Relaxed structures: Pb7S3Se4

In Pb7S3Se4, one Se atom in 12 (site 1 of 4) was replaced by Cl, As or Te. All runs used one cell of 42 atoms, in which the atoms and the lattice relaxed.

Cl substituting for Se (site 1 of 4) in Pb7S3Se4 (Cm), 1 in 12, relaxed in r2SCAN:
42
Lattice="-6.4911 -3.7476 -0.0239 6.4688 -3.709 0.0119 2.2323 1.2888 24.6534" pbc="T T T"
Se -0.011 -4.968 1.71
Se -2.16 -1.247 1.685
Se 2.161 -1.234 1.722
Pb -4.324 -2.496 3.503
Pb 0.007 -2.486 3.514
Pb 4.32 -2.461 3.526
S -2.158 -3.73 5.202
S 2.159 -3.713 5.214
S 0.016 0.009 5.222
Pb 0.001 -4.961 6.853
Pb -2.147 -1.239 6.854
Pb 2.173 -1.227 6.865
Se -4.313 -2.49 8.707
Se 0.014 -2.459 8.717
Se 4.346 -2.467 8.729
Pb -2.143 -3.719 10.466
Pb 2.176 -3.705 10.477
Pb 0.028 0.016 10.451
Se 0.019 -4.932 12.36
Se -2.147 -1.24 12.357
Se 2.207 -1.226 12.372
Pb 0.031 -2.547 14.084
Pb -4.213 -2.432 14.076
Pb 4.279 -2.409 14.095
Se -2.125 -3.712 15.974
Se 2.192 -3.693 15.986
Cl 0.046 0.027 15.963
Pb 0.039 -4.846 17.835
Pb -2.195 -1.267 17.829
Pb 2.292 -1.252 17.847
S -4.207 -2.429 19.445
S 0.046 -2.525 19.455
S 4.305 -2.406 19.467
Pb -2.11 -3.7 21.186
Pb 2.21 -3.686 21.198
Pb 0.06 0.035 21.228
S 0.05 -4.982 22.837
S -2.058 -1.188 22.835
S 2.18 -1.175 22.849
Pb -4.264 -2.462 24.54
Pb 0.06 -2.443 24.555
Pb 4.384 -2.435 24.567

Cl substituting for Se (site 1 of 4) in Pb7S3Se4 (Cm), 1 in 12, relaxed in PBEsol:
42
Lattice="-6.4059 -3.6985 -0.024 6.3859 -3.6638 0.012 2.2042 1.2726 24.3585" pbc="T T T"
Se -0.007 -4.905 1.682
Se -2.13 -1.23 1.672
Se 2.134 -1.218 1.694
Pb -4.265 -2.463 3.465
Pb 0.001 -2.451 3.477
Pb 4.264 -2.438 3.489
S -2.126 -3.679 5.135
S 2.137 -3.666 5.147
S 0.015 0.009 5.152
Pb 0.003 -4.897 6.772
Pb -2.12 -1.224 6.774
Pb 2.147 -1.213 6.784
Se -4.253 -2.456 8.593
Se 0.018 -2.431 8.603
Se 4.29 -2.433 8.615
Pb -2.114 -3.671 10.343
Pb 0.029 0.017 10.341
Pb 2.15 -3.659 10.355
Se 0.022 -4.876 12.202
Se -2.111 -1.219 12.2
Se 2.174 -1.207 12.214
Pb 0.032 -2.507 13.925
Pb -4.164 -2.404 13.914
Pb 4.231 -2.383 13.937
Se -2.095 -3.663 15.775
Se 2.167 -3.647 15.787
Cl 0.047 0.027 15.793
Pb 0.038 -4.794 17.626
Pb -2.158 -1.246 17.62
Pb 2.253 -1.234 17.638
S 0.051 -2.458 19.225
S -4.181 -2.414 19.216
S 4.282 -2.391 19.237
Pb -2.084 -3.653 20.94
Pb 2.18 -3.642 20.952
Pb 0.059 0.034 20.954
S 0.054 -4.895 22.562
S -2.047 -1.182 22.562
S 2.174 -1.17 22.574
Pb -4.204 -2.427 24.242
Pb 0.059 -2.418 24.257
Pb 4.322 -2.404 24.269

As substituting for Se (site 1 of 4) in Pb7S3Se4 (Cm), 1 in 12, relaxed in r2SCAN:
42
Lattice="-6.4501 -3.7239 -0.0085 6.4283 -3.6862 0.0043 2.1746 1.2555 24.6946" pbc="T T T"
Se -0.009 -4.936 1.698
Se -2.143 -1.237 1.72
Se 2.149 -1.226 1.702
Pb -4.291 -2.477 3.527
Pb -0.007 -2.46 3.531
Pb 4.294 -2.463 3.536
S -2.148 -3.702 5.219
S 2.148 -3.696 5.223
S 0.006 0.003 5.213
Pb 0.01 -4.924 6.929
Pb -2.126 -1.227 6.931
Pb 2.169 -1.216 6.933
Se -4.279 -2.47 8.726
Se 0.007 -2.474 8.727
Se 4.289 -2.443 8.731
Pb -2.128 -3.689 10.584
Pb 2.17 -3.685 10.588
Pb 0.028 0.016 10.596
Se -2.125 -1.227 12.344
Se 0.005 -4.943 12.354
Se 2.15 -1.21 12.359
Pb -4.349 -2.511 14.246
Pb 4.367 -2.476 14.247
Pb 0.018 -2.39 14.243
Se -2.134 -3.708 15.987
Se 2.15 -3.68 15.991
As 0.017 0.01 15.989
Pb -0.029 -5.028 17.757
Pb -2.072 -1.196 17.752
Pb 2.06 -1.197 17.761
S -4.306 -2.486 19.516
S 4.345 -2.47 19.51
S 0.012 -2.413 19.506
Pb -2.178 -3.713 21.155
Pb 2.124 -3.716 21.159
Pb -0.006 -0.004 21.163
S 0.017 -4.889 22.888
S -2.154 -1.243 22.881
S 2.203 -1.227 22.892
Pb -0.001 -2.472 24.564
Pb 4.287 -2.451 24.568
Pb 2.16 1.247 24.566

As substituting for Se (site 1 of 4) in Pb7S3Se4 (Cm), 1 in 12, relaxed in PBEsol:
42
Lattice="-6.3609 -3.6725 0.0071 6.3538 -3.6601 -0.0036 2.1 1.2124 24.3685" pbc="T T T"
Se -0.007 -4.888 1.688
Se -2.123 -1.226 1.687
Se 2.117 -1.222 1.685
Pb -4.242 -2.449 3.491
Pb -0.004 -2.443 3.487
Pb 4.236 -2.442 3.483
S 2.111 -3.666 5.15
S -2.127 -3.672 5.153
S 0.002 0.001 5.151
Pb -0.003 -4.887 6.835
Pb -2.118 -1.223 6.838
Pb 2.12 -1.22 6.831
Se -4.242 -2.449 8.618
Se -0.006 -2.447 8.615
Se 4.232 -2.442 8.611
Pb -2.124 -3.665 10.446
Pb 2.118 -3.667 10.443
Pb -0.001 0 10.459
Se -0.013 -4.894 12.202
Se -2.123 -1.226 12.198
Se 2.109 -1.224 12.199
Pb -4.305 -2.485 14.066
Pb 4.279 -2.474 14.054
Pb -0.01 -2.39 14.057
Se -2.135 -3.679 15.801
Se 2.1 -3.669 15.797
As -0.016 -0.009 15.782
Pb -0.028 -4.973 17.543
Pb -2.077 -1.199 17.534
Pb 2.033 -1.198 17.54
S -4.273 -2.467 19.272
S 4.227 -2.457 19.259
S -0.021 -2.444 19.263
Pb -2.153 -3.68 20.884
Pb 2.09 -3.684 20.881
Pb -0.028 -0.016 20.891
S -0.025 -4.892 22.596
S -2.151 -1.242 22.594
S 2.105 -1.236 22.592
Pb -4.268 -2.464 24.242
Pb -0.026 -2.459 24.24
Pb 4.211 -2.453 24.236

Te substituting for Se (site 1 of 4) in Pb7S3Se4 (Cm), 1 in 12, relaxed in r2SCAN:
42
Lattice="-6.4746 -3.7381 -0.0027 6.4766 -3.7416 0.0013 2.1659 1.2505 24.6743" pbc="T T T"
Se 0.001 -4.987 1.707
Se -2.157 -1.246 1.726
Se 2.158 -1.247 1.708
Pb -4.312 -2.489 3.535
Pb -0.003 -2.487 3.536
Pb 4.321 -2.5 3.537
S -2.156 -3.735 5.202
S 2.164 -3.742 5.203
S -0.001 -0.001 5.195
Pb 0.005 -4.983 6.89
Pb -2.155 -1.244 6.889
Pb 2.164 -1.246 6.891
Se -4.305 -2.486 8.684
Se 0.005 -2.504 8.686
Se 4.311 -2.485 8.687
Pb -2.153 -3.737 10.5
Pb 2.164 -3.738 10.502
Pb 0.004 0.002 10.506
Se 0.005 -5.02 12.295
Se -2.124 -1.226 12.296
Se 2.132 -1.228 12.296
Pb 0.006 -2.575 14.115
Pb -4.239 -2.447 14.115
Pb 4.25 -2.449 14.116
Se -2.153 -3.737 15.978
Se 2.164 -3.738 15.979
Te 0.004 0.002 15.978
Pb 0.007 -4.912 17.875
Pb -2.216 -1.279 17.877
Pb 2.226 -1.28 17.877
S -4.353 -2.513 19.53
S 4.363 -2.516 19.534
S 0.005 -2.443 19.532
Pb -2.15 -3.735 21.245
Pb 2.167 -3.736 21.246
Pb 0.006 0.003 21.204
S 0.007 -4.952 22.896
S -2.177 -1.257 22.896
S 2.192 -1.26 22.898
Pb -4.306 -2.486 24.59
Pb 0.01 -2.491 24.591
Pb 4.324 -2.488 24.592

Te substituting for Se (site 1 of 4) in Pb7S3Se4 (Cm), 1 in 12, relaxed in PBEsol:
42
Lattice="-6.3932 -3.6911 -0.0028 6.3965 -3.6969 0.0014 2.1392 1.2351 24.3877" pbc="T T T"
Se 0.004 -4.925 1.693
Se -2.129 -1.229 1.703
Se 2.134 -1.231 1.694
Pb -4.261 -2.46 3.488
Pb 0 -2.461 3.489
Pb 4.266 -2.467 3.491
S -2.127 -3.69 5.144
S 2.137 -3.694 5.145
S 0.003 0.002 5.14
Pb 0.004 -4.924 6.796
Pb -2.128 -1.228 6.797
Pb 2.134 -1.231 6.798
Se -4.249 -2.453 8.585
Se 0.006 -2.472 8.587
Se 4.259 -2.456 8.588
Pb -2.127 -3.691 10.376
Pb 2.136 -3.693 10.377
Pb 0.003 0.002 10.367
Se 0.007 -4.962 12.158
Se -2.092 -1.208 12.159
Se 2.103 -1.21 12.16
Pb 0.005 -2.541 13.948
Pb -4.188 -2.418 13.945
Pb 4.198 -2.422 13.949
Se -2.125 -3.691 15.805
Se 2.138 -3.692 15.806
Te 0.005 0.003 15.799
Pb 0.005 -4.85 17.671
Pb -2.192 -1.265 17.67
Pb 2.199 -1.268 17.673
S -4.29 -2.477 19.314
S 4.306 -2.481 19.317
S 0.007 -2.419 19.316
Pb -2.125 -3.69 20.986
Pb 2.138 -3.692 20.987
Pb 0.005 0.003 20.971
S 0.011 -4.9 22.635
S -2.138 -1.235 22.635
S 2.158 -1.237 22.636
Pb -4.255 -2.457 24.292
Pb 0.009 -2.457 24.294
Pb 4.273 -2.46 24.296
